Relaxed structures: Cr2C

In Cr2C, a fraction x of the Cr atoms was replaced by Mo. Every composition used one cell of 6 atoms with 4 of these sites, and the atoms and the lattice relaxed.

Cr3MoC2 (Fmm2), relaxed in PBEsol (VASP):
{"group": "Fmm2", "cell": {"a": 4.649, "b": 7.057, "c": 6.948}, "sites": [["C", "8b", 0.25, 0.25, 0.2547], ["Cr", "4a", 0, 0, 0.8213], ["Cr", "8c", 0, 0.1768, 0.4994], ["Mo", "4a", 0, 0, 0.1705]]}

CrMoC (Ima2), relaxed in r2SCAN (VASP):
{"group": "Ima2", "cell": {"a": 4.841, "b": 5.068, "c": 5.09}, "sites": [["C", "4a", 0, 0, 0.2569], ["Cr", "4b", 0.25, 0.1787, 0.5698], ["Mo", "4b", 0.25, 0.6719, 0.4233]]}

CrMoC (Ima2), relaxed in PBEsol (VASP):
{"group": "Ima2", "cell": {"a": 4.777, "b": 5.053, "c": 5.072}, "sites": [["C", "4a", 0, 0, 0.2576], ["Cr", "4b", 0.25, 0.1784, 0.5692], ["Mo", "4b", 0.25, 0.6717, 0.4232]]}

CrMo3C2 (Fmm2), relaxed in PBEsol (VASP):
{"group": "Fmm2", "cell": {"a": 4.93, "b": 7.295, "c": 7.27}, "sites": [["C", "8b", 0.25, 0.25, 0.2529], ["Cr", "4a", 0, 0, 0.3189], ["Mo", "4a", 0, 0, 0.6744], ["Mo", "8c", 0, 0.1766, 0.0004]]}

Mo2C (I4/mcm), relaxed in r2SCAN (VASP):
{"group": "I4/mcm", "cell": {"a": 5.252, "c": 5.118}, "sites": [["C", "4a", 0, 0, 0.25], ["Mo", "8h", 0.1777, 0.3223, 0.5]]}

Mo2C (I4/mcm), relaxed in PBEsol (VASP):
{"group": "I4/mcm", "cell": {"a": 5.233, "c": 5.046}, "sites": [["C", "4a", 0, 0, 0.25], ["Mo", "8h", 0.1776, 0.3224, 0.5]]}
